Mg2GeO2Te2 (Cm)

Mg2GeO2Te2 was built from Mg2GeO2S2 (Cm; itself made from Mg2SiO4 by substitution) by replacing S by Te.

How was it computed?
We optimised the atoms and lattice with plane-wave PBEsol in VASP, keeping the symmetry. For comparison we relaxed it with the machine-learned potential MACE-MPA-0.

Computing times, on virtual CPUs of a shared server
Method | k-points | One run
PBEsol (VASP) | 6×6×6 | 3.2 min on 8 CPUs
r2SCAN (VASP) | 6×6×6 | 7 min on 6 CPUs
MACE-MPA-0 | n/a | under 1 s on 1 CPU
One run is the wall time to compute the 14-atom cell from scratch, at fixed geometry with those k-points, plus any analysis of its bands, orbitals and charges, which differs between methods.

An atom moved by 1.3 Å as the cell relaxed, so its bonds may not be those that it was built with. The cell's proportions changed by 30% as it relaxed. The density of states is a broadened average over interpolated bands, and can be 20% or more from the value at the Fermi level itself.

Where are the atoms?
The crystal is monoclinic (Cm). Its primitive cell in POSCAR format:
Mg2GeO2Te2
1.0
2.6772 -6.2349 -0.1742
6.7387 0.7951 -0.1742
-0.2648 0.153 6.457
O Mg Te Ge
4 4 4 2
Direct
0.6822 0.6822 0.2873
0.5437 0.2191 0.3009
0.2191 0.5437 0.3009
0.8692 0.8692 0.611
0.6127 0.968 0.4565
0.5161 0.5161 0.3961
0.9594 0.9594 0.8763
0.968 0.6127 0.4565
0.3344 0.3344 0.7813
0.0763 0.0763 0.298
0.3779 0.822 0.7729
0.822 0.3779 0.7729
0.7295 0.7295 0.0134
0.2895 0.2895 0.176

What does the calculation predict?
Property | PBEsol | MACE-MPA-0
Formation energy (eV/atom) | −1.271 | −1.303
Volume per atom (Å³) | 20.33 | 21.39
Density of states within 0.4 eV of E_F (states/eV per atom) | 0.10 | n/a

It has no band gap in PBEsol, and the states at the Fermi level are mainly Te p.

What is known of its stability?
At 0 K, MACE-MPA-0 finds almost no stiffness against one strain.